Relaxed structures: Zr2NiGe

In Zr2NiGe, every Ge atom was replaced by Si, Sn or Pb. Each began in the structure of Zr2NiGe, and the atoms and the lattice relaxed within its symmetry.

Zr2NiGe (P21/m), relaxed in N12 (VASP):
{"group": "P2_1/m", "cell": {"a": 5.37, "b": 3.738, "c": 7.397, "beta": 110.5}, "sites": [["Ge", "2e", 0.3453, 0.25, 0.2091], ["Ni", "2e", 0.3506, 0.25, 0.7053], ["Zr", "2e", 0.2067, 0.75, 0.4363], ["Zr", "2e", 0.21, 0.75, 0.916]]}

Zr2NiSi (P21/m), relaxed in PBEsol (our DFT code):
{"group": "P2_1/m", "cell": {"a": 5.335, "b": 3.694, "c": 7.399, "beta": 110.85}, "sites": [["Ni", "2e", 0.3593, 0.25, 0.7069], ["Si", "2e", 0.3483, 0.25, 0.2106], ["Zr", "2e", 0.2079, 0.75, 0.436], ["Zr", "2e", 0.2112, 0.75, 0.9168]]}

Zr2NiSi (P21/m), relaxed in N12 (VASP):
{"group": "P2_1/m", "cell": {"a": 5.336, "b": 3.688, "c": 7.397, "beta": 110.67}, "sites": [["Ni", "2e", 0.3568, 0.25, 0.7075], ["Si", "2e", 0.3503, 0.25, 0.2106], ["Zr", "2e", 0.2079, 0.75, 0.9185], ["Zr", "2e", 0.2086, 0.75, 0.4342]]}

Zr2NiSi (P21/m), relaxed in r2SCAN+rVV10 (our DFT code):
{"group": "P2_1/m", "cell": {"a": 5.359, "b": 3.685, "c": 7.517, "beta": 110.83}, "sites": [["Ni", "2e", 0.3509, 0.25, 0.7068], ["Si", "2e", 0.1394, 0.75, 0.7892], ["Zr", "2e", 0.2261, 0.75, 0.4366], ["Zr", "2e", 0.2946, 0.25, 0.0823]]}

Zr2NiSi (P21/m), relaxed in HSE06 (our DFT code):
{"group": "P2_1/m", "cell": {"a": 5.379, "b": 3.707, "c": 7.446, "beta": 110.79}, "sites": [["Ni", "2e", 0.3601, 0.25, 0.7079], ["Si", "2e", 0.3472, 0.25, 0.21], ["Zr", "2e", 0.211, 0.75, 0.9164], ["Zr", "2e", 0.2122, 0.75, 0.4382]]}

Zr2NiSn (P21/m), relaxed in PBEsol (our DFT code):
{"group": "P2_1/m", "cell": {"a": 5.651, "b": 3.792, "c": 7.744, "beta": 110.03}, "sites": [["Ni", "2e", 0.3695, 0.25, 0.698], ["Sn", "2e", 0.1227, 0.75, 0.792], ["Zr", "2e", 0.2517, 0.75, 0.4451], ["Zr", "2e", 0.3236, 0.25, 0.0986]]}

Zr2NiSn (P21/m), relaxed in r2SCAN+rVV10 (our DFT code):
{"group": "P2_1/m", "cell": {"a": 5.667, "b": 3.775, "c": 7.86, "beta": 109.23}, "sites": [["Ni", "2e", 0.3752, 0.25, 0.698], ["Sn", "2e", 0.1241, 0.75, 0.7917], ["Zr", "2e", 0.2485, 0.75, 0.446], ["Zr", "2e", 0.3229, 0.25, 0.0969]]}

Zr2NiSn (P21/m), relaxed in HSE06 (our DFT code):
{"group": "P2_1/m", "cell": {"a": 5.674, "b": 3.764, "c": 7.883, "beta": 109.09}, "sites": [["Ni", "2e", 0.3767, 0.25, 0.6978], ["Sn", "2e", 0.1251, 0.75, 0.7912], ["Zr", "2e", 0.2483, 0.75, 0.4457], ["Zr", "2e", 0.3214, 0.25, 0.0957]]}

Zr2NiPb (P21/m), relaxed in PBEsol (our DFT code):
{"group": "P2_1/m", "cell": {"a": 5.764, "b": 3.783, "c": 7.8, "beta": 108.67}, "sites": [["Ni", "2e", 0.3765, 0.25, 0.6995], ["Pb", "2e", 0.1112, 0.75, 0.7952], ["Zr", "2e", 0.2598, 0.75, 0.4502], ["Zr", "2e", 0.341, 0.25, 0.1048]]}

Zr2NiPb (P21/m), relaxed in N12 (VASP):
{"group": "P2_1/m", "cell": {"a": 5.769, "b": 3.777, "c": 7.879, "beta": 109.53}, "sites": [["Ni", "2e", 0.3777, 0.25, 0.6978], ["Pb", "2e", 0.1189, 0.75, 0.7934], ["Zr", "2e", 0.2582, 0.75, 0.4474], ["Zr", "2e", 0.3306, 0.25, 0.1047]]}

Zr2NiPb (P21/m), relaxed in r2SCAN+rVV10 (our DFT code):
{"group": "P2_1/m", "cell": {"a": 5.761, "b": 3.778, "c": 7.906, "beta": 107.97}, "sites": [["Ni", "2e", 0.385, 0.25, 0.6994], ["Pb", "2e", 0.1135, 0.75, 0.7933], ["Zr", "2e", 0.2564, 0.75, 0.4499], ["Zr", "2e", 0.3366, 0.25, 0.1]]}

Zr2NiPb (P21/m), relaxed in HSE06 (our DFT code):
{"group": "P2_1/m", "cell": {"a": 5.763, "b": 3.774, "c": 7.925, "beta": 107.79}, "sites": [["Ni", "2e", 0.3886, 0.25, 0.6996], ["Pb", "2e", 0.1152, 0.75, 0.7915], ["Zr", "2e", 0.2563, 0.75, 0.4485], ["Zr", "2e", 0.3339, 0.25, 0.0974]]}

Zr2NiPb (P21/m), held on the lattice of Zr2NiGe, relaxed in r2SCAN (our DFT code):
{"group": "P2_1/m", "cell": {"a": 5.407, "b": 3.737, "c": 7.587, "beta": 110.78}, "sites": [["Ni", "2e", 0.3746, 0.25, 0.698], ["Pb", "2e", 0.118, 0.75, 0.7914], ["Zr", "2e", 0.2543, 0.75, 0.4458], ["Zr", "2e", 0.3193, 0.25, 0.0948]]}

Zr2NiPb (P21/m), held on the lattice of Zr2NiGe, relaxed in PBEsol (our DFT code):
{"group": "P2_1/m", "cell": {"a": 5.372, "b": 3.741, "c": 7.427, "beta": 110.77}, "sites": [["Ni", "2e", 0.3312, 0.25, 0.6989], ["Pb", "2e", 0.3247, 0.25, 0.209], ["Zr", "2e", 0.1866, 0.75, 0.445], ["Zr", "2e", 0.2242, 0.75, 0.9039]]}

Zr2NiPb (P21/m), held on the lattice of Zr2NiGe, relaxed in N12 (VASP):
{"group": "P2_1/m", "cell": {"a": 5.37, "b": 3.738, "c": 7.399, "beta": 110.5}, "sites": [["Ni", "2e", 0.3268, 0.25, 0.6969], ["Pb", "2e", 0.3338, 0.25, 0.2102], ["Zr", "2e", 0.185, 0.75, 0.4415], ["Zr", "2e", 0.216, 0.75, 0.9047]]}

Zr2NiPb (P21/m), held on the lattice of Zr2NiGe, relaxed in r2SCAN+rVV10 (our DFT code):
{"group": "P2_1/m", "cell": {"a": 5.393, "b": 3.731, "c": 7.557, "beta": 110.86}, "sites": [["Ni", "2e", 0.374, 0.25, 0.6983], ["Pb", "2e", 0.118, 0.75, 0.7911], ["Zr", "2e", 0.2545, 0.75, 0.4454], ["Zr", "2e", 0.3187, 0.25, 0.0945]]}

Zr2NiPb (P21/m), held on the lattice of Zr2NiGe, relaxed in HSE06 (our DFT code):
{"group": "P2_1/m", "cell": {"a": 5.408, "b": 3.75, "c": 7.51, "beta": 110.86}, "sites": [["Ni", "2e", 0.3219, 0.25, 0.6972], ["Pb", "2e", 0.3337, 0.25, 0.2108], ["Zr", "2e", 0.1865, 0.75, 0.442], ["Zr", "2e", 0.2197, 0.75, 0.9069]]}
